Magnetic moments of RhSbCo2O6 (R3)

The starting structure is that of InSbNi2O6 (R3), with Ni replaced by Co, and In replaced by Rh.

VASP relaxed the atoms and the lattice in PBE+U, with PBE PAW potentials (O, Co, Rh_pv, Sb), a 520 eV cutoff, Gaussian smearing of 0.05 eV, U = 3.32 eV on Co d and 5×5×5 k-points along the computed cell's own vectors. r2SCAN was run once at that geometry, with no U, from the same starting spins. The spins are collinear and spin–orbit coupling is left out, so no moment has an orbital part. An atom's moment is the part within a sphere round it, so the atoms' moments needn't add up to the cell's. In a test, such moments on V to Ni lay typically 0.2 to 0.4 μB from measured ordered moments. In a test, a search of spin orders like the one below ended with antiparallel spins for three in four known antiferromagnets, and with parallel ones for seven in eight ferromagnets.

Computing times, on virtual CPUs of a shared Intel Xeon server
Method | k-points | Work | Runs | Total CPU time
PBE+U (VASP) | 5×5×5 | 1 cell of 10 atoms, relaxed | 32 | 19 h
r2SCAN (VASP) | 5×5×5 | 1 cell of 10 atoms, fixed geometry | 1 | 8.3 min
A total includes any relaxation, mostly from another method's geometry, and further runs for band edges, spin states, other properties or references, whose cells and meshes can differ.

The PBE+U formation energy is against the pure elements, each relaxed by the same method but with no U on Co. It includes the fitted corrections of Wang et al. (2021) that the Materials Project uses: −0.687 eV for each O and −1.638 eV for each Co. In a test on known compounds, such values lay typically 0.05 eV per atom from measured enthalpies, and over 0.18 in one case of ten. It doesn't show whether the crystal is stable against other compounds.

The crystal is trigonal (R3). Its 10-atom cell in JSON:
{"lattice_angstrom": [[2.626, 1.5161, 4.6285], [-2.626, 1.5161, 4.6285], [0.0, -3.0323, 4.6285]], "species": ["O", "O", "O", "O", "O", "O", "Co", "Co", "Rh", "Sb"], "fractional": [[0.5897, 0.9119, 0.1997], [0.1997, 0.5897, 0.9119], [0.9119, 0.1997, 0.5897], [0.4104, 0.0919, 0.6936], [0.6936, 0.4104, 0.0919], [0.0919, 0.6936, 0.4104], [0.0091, 0.0091, 0.0091], [0.5105, 0.5105, 0.5105], [0.8046, 0.8046, 0.8046], [0.3021, 0.3021, 0.3021]]}

Spin moments in μB, in the same order of atoms:
PBE+U: 0.00 0.00 0.00 0.00 0.00 0.00 2.68 −2.69 0.01 0.00
r2SCAN: 0.00 0.00 0.00 0.01 0.01 0.01 2.64 −2.65 0.00 0.00

Net spin moment of the 10-atom cell: PBE+U gives 0.00 μB, r2SCAN gives 0.00 μB
Formation energy: PBE+U gives −1.456 eV/atom
Volume: PBE+U gives 11.06 Å³ per atom

In PBE+U the state given has antiparallel spins that cancel, and a gap at the computed k-points. Its spins started with sizes of 4 μB on Co. The crystal was first relaxed from a start with parallel spins, and two other patterns of signs were then tried at that geometry. The lower lay 25 meV per atom of Co below the first state, so it was relaxed in its turn and is the one given. The first had parallel spins, with a net moment of 6.00 μB for this cell. An order that wasn't tried may lie lower. The relaxation kept the symmetry of the atoms and their starting spins. Any distortions of under 0.02 Å were then averaged out.